Computed properties of Ti2FeNi3O8 (C2/m)

This crystal was derived from Fe3Ni3O8 (R-3m; itself made from Co3O4 by substitution) by replacing 66.7% of the Fe by Ti in an ordered pattern.

We optimised the atoms and lattice with plane-wave PBEsol in VASP, keeping the symmetry. For comparison we relaxed it with the machine-learned potential CHGNet 0.3.0.

Computing times, on virtual CPUs of a shared server
Method | k-points | One run
PBEsol (VASP) | 7×7×7 | 3.2 min on 16 CPUs
CHGNet 0.3.0 | n/a | under 1 s on 1 CPU
One run is the wall time to compute the 14-atom cell from scratch, at fixed geometry with those k-points, plus any analysis of its bands, orbitals and charges, which differs between methods.

PBEsol often misses the gap of magnetic compounds like this one. Bulk Ti2FeNi3O8 was computed with parallel spins. At its relaxed geometry under PBEsol, one antiparallel start ends about 25 meV per magnetic atom higher, and no other order was tried.

The crystal is monoclinic (C2/m). Its primitive cell in extended XYZ format, in Å:
14
Lattice="2.9253 1.6889 4.5531 -3.0766 1.6142 4.6759 -0.1404 -3.4715 4.6759" pbc="T T T"
O 1.286 0.742 5.707
O -0.152 1.467 8.258
O 1.194 -0.865 8.258
O -0.362 -0.209 10.413
O -1.486 0.696 5.647
O 0.07 0.04 3.492
O -1.578 -0.911 8.198
O -0.14 -1.635 5.647
Ti 1.392 -0.891 4.615
Ti -0.076 1.652 4.615
Fe -1.608 -0.929 4.676
Ni -0.146 -0.084 6.952
Ni -0.297 -0.172 12.388
Ni 0.006 0.003 1.517

Property | PBEsol | CHGNet 0.3.0
Formation energy (eV/atom) | −1.738 | n/a
Spin moment per atom (μB) | 0.57 | n/a
Volume per atom (Å³) | 10.17 | 11.02
Bulk modulus (GPa) | n/a | 140

It has no band gap in PBEsol, and the states at the Fermi level are mainly Ni d.

At 0 K, CHGNet 0.3.0 finds it unstable, with imaginary vibration at the zone centre (down to 74i cm⁻¹). Its PBEsol energy of mixing from Fe3Ni3O8 and Ti3Ni3O8 in the R-3m structure is +33 meV/atom.